Relaxed structures: La2NiLiSb4

Biaxial strain was applied to La2NiLiSb4 in the (100) plane. Positive strain is tensile. The atoms and the rest of the lattice relaxed, so that the only stress is the imposed one.

La2NiLiSb4 (P-4m2), -2% biaxial strain in the (100) plane, relaxed in PBE:
{"group": "Pmm2", "cell": {"a": 4.37, "b": 4.523, "c": 9.916}, "sites": [["La", "1b", 0, 0.5, 0.7424], ["La", "1c", 0.5, 0, 0.2581], ["Li", "1d", 0.5, 0.5, 0.5026], ["Ni", "1a", 0, 0, 0.4973], ["Sb", "1a", 0, 0, 0.9984], ["Sb", "1b", 0, 0.5, 0.3617], ["Sb", "1c", 0.5, 0, 0.6382], ["Sb", "1d", 0.5, 0.5, 0.0013]]}

La2NiLiSb4 (P-4m2), -1% biaxial strain in the (100) plane, relaxed in PBE:
{"group": "Pmm2", "cell": {"a": 4.415, "b": 4.49, "c": 10.017}, "sites": [["La", "1b", 0, 0.5, 0.7427], ["La", "1c", 0.5, 0, 0.2576], ["Li", "1d", 0.5, 0.5, 0.5013], ["Ni", "1a", 0, 0, 0.4986], ["Sb", "1a", 0, 0, 0.9992], ["Sb", "1b", 0, 0.5, 0.3628], ["Sb", "1c", 0.5, 0, 0.6372], ["Sb", "1d", 0.5, 0.5, 0.0006]]}

La2NiLiSb4 (P-4m2), +1% biaxial strain in the (100) plane, relaxed in PBE:
{"group": "Pmm2", "cell": {"a": 4.429, "b": 4.504, "c": 10.219}, "sites": [["La", "1b", 0, 0.5, 0.7436], ["La", "1c", 0.5, 0, 0.2568], ["Li", "1d", 0.5, 0.5, 0.5013], ["Ni", "1a", 0, 0, 0.4986], ["Sb", "1a", 0, 0, 0.9994], ["Sb", "1b", 0, 0.5, 0.3643], ["Sb", "1c", 0.5, 0, 0.6355], ["Sb", "1d", 0.5, 0.5, 0.0006]]}

La2NiLiSb4 (P-4m2), +2% biaxial strain in the (100) plane, relaxed in PBE:
{"group": "Pmm2", "cell": {"a": 4.4, "b": 4.549, "c": 10.32}, "sites": [["La", "1b", 0, 0.5, 0.7444], ["La", "1c", 0.5, 0, 0.2565], ["Li", "1d", 0.5, 0.5, 0.5025], ["Ni", "1a", 0, 0, 0.4972], ["Sb", "1a", 0, 0, 0.9988], ["Sb", "1b", 0, 0.5, 0.3647], ["Sb", "1c", 0.5, 0, 0.6347], ["Sb", "1d", 0.5, 0.5, 0.0011]]}

La2NiLiSb4 (P-4m2), +2% biaxial strain in the (100) plane, other dimensions held, relaxed in PBE:
{"group": "Pmm2", "cell": {"a": 4.459, "b": 4.549, "c": 10.32}, "sites": [["La", "1b", 0, 0.5, 0.7438], ["La", "1c", 0.5, 0, 0.2568], ["Li", "1d", 0.5, 0.5, 0.5015], ["Ni", "1a", 0, 0, 0.4984], ["Sb", "1a", 0, 0, 0.9994], ["Sb", "1b", 0, 0.5, 0.3656], ["Sb", "1c", 0.5, 0, 0.634], ["Sb", "1d", 0.5, 0.5, 0.0005]]}
